Tetragonal Cu2YGaS4 from first principles

This crystal was built from Cu2InGaSe4 (I-4; itself made from CuInSe2 by substitution) by replacing Se by S, then replacing In by Y.

How was it computed?
GPAW relaxed the cell in PBEsol, with GPAW's PBE PAW data sets, plane waves to 550 eV, Gaussian smearing of 0.02 eV. That geometry also served for r2SCAN+rVV10 (VASP). A copy was also relaxed with the machine-learned potential SevenNet-l3i5.

Computing times, on virtual CPUs of a shared server
Method | k-points | One run
PBEsol (GPAW) | 5×5×5 | 3.1 min on 2 CPUs
r2SCAN+rVV10 (VASP) | 5×5×5 | not given
SevenNet-l3i5 | n/a | under 1 s on 1 CPU
One run is the wall time to compute the 8-atom cell from scratch, at fixed geometry with those k-points, plus any analysis of its bands, orbitals and charges, which differs between methods.

The formation energy's elemental references include the S8 molecule.

Where are the atoms?
Tetragonal, I-4 (No. 82), with a = 5.391 Å, c = 11.270 Å
Cu 2a (0, 0, 0), 2c (0, 1/2, 1/4)
Ga 2d (1/2, 0, 1/4)
S 8g (0.225, 0.226, 0.1352)
Y 2b (0, 0, 1/2)

Y has 4 S at 2.59 Å; Ga has 4 S at 2.31 Å; Cu has 4 S at 2.30 to 2.31 Å.

What is known of its stability?
At 0 K, local-orbital LDA in the program CP2K finds no imaginary vibration at the zone centre.

What does the calculation predict?
Property | Method and value
Band gap (eV) | PBEsol gives 1.33, r2SCAN+rVV10 gives 1.66
Formation energy (eV/atom) | PBEsol gives −0.907, SevenNet-l3i5 gives −0.870
Volume per atom (Å³) | PBEsol gives 20.47, SevenNet-l3i5 gives 21.35
Bulk modulus (GPa) | SevenNet-l3i5 gives 63
Harmonic-mean electron mass (m_e) | PBEsol gives 0.269
Highest TO phonon at Γ (cm⁻¹) | SevenNet-l3i5 gives 308

In PBEsol the gap is direct; the valence edge is mainly Cu d and S p.